Orthorhombic ScHfTi6 from first principles

This crystal was modelled from ScHfZr6 (Amm2) by replacing Zr by Ti.

How was it computed?
r2SCAN: meta-GGA DFT (VASP), gave the structure
PBEsol: plane-wave DFT (VASP), relaxed for itself
MACE-MPA-0: machine-learned potential, relaxed for itself
TM: meta-GGA DFT (VASP), at the r2SCAN geometry

Computing times, on virtual CPUs of a shared Intel Xeon server
Method | k-points | One run
r2SCAN (VASP) | 8×7×7 | not given
r2SCAN (GPAW) | 8×7×7 | 6.4 min on 8 CPUs
PBEsol (VASP) | 8×7×7 | not given
TM (VASP) | 8×7×7 | not given
MACE-MPA-0 | n/a | under 1 s on 1 CPU
One run is the wall time to compute the 8-atom cell from scratch, at fixed geometry with those k-points, plus any analysis of its bands, orbitals and charges, which differs between methods.

TM is Tao and Mo's meta-GGA, which comes from an expansion of the density matrix. The density of states is a broadened average over interpolated bands, and can be 20% or more from the value at the Fermi level itself.

Where are the atoms?
The crystal is orthorhombic (Amm2). Its primitive cell in fractional coordinates:
a, b, c = 4.722, 6.045, 6.045 Å; α, β, γ = 60.07°, 90°, 90°
Sc 0 0.9992 0.9992
Ti 0.5 0.8266 0.8266
Ti 0.5 0.3298 0.3298
Ti 0 0.002 0.4961
Ti 0 0.4961 0.002
Ti 0.5 0.3397 0.8368
Ti 0.5 0.8368 0.3397
Hf 0 0.5004 0.5004

What does the calculation predict?
Method | Formation energy (eV/atom) | Volume per atom (Å³) | Bulk modulus (GPa) | Density of states within 0.4 eV of E_F (states/eV per atom)
r2SCAN | 0.042 | 18.69 | n/a | 1.00
PBEsol | 0.040 | 17.96 | n/a | 1.15
MACE-MPA-0 | 0.047 | 18.47 | 111 | n/a
TM | n/a | n/a | n/a | 1.12

It has no band gap in r2SCAN, and the states at the Fermi level are mainly Ti d.

What is known of its stability?
At 0 K, MACE-MPA-0 finds no imaginary vibration in a supercell of 64 atoms. In r2SCAN it is unstable against its elements.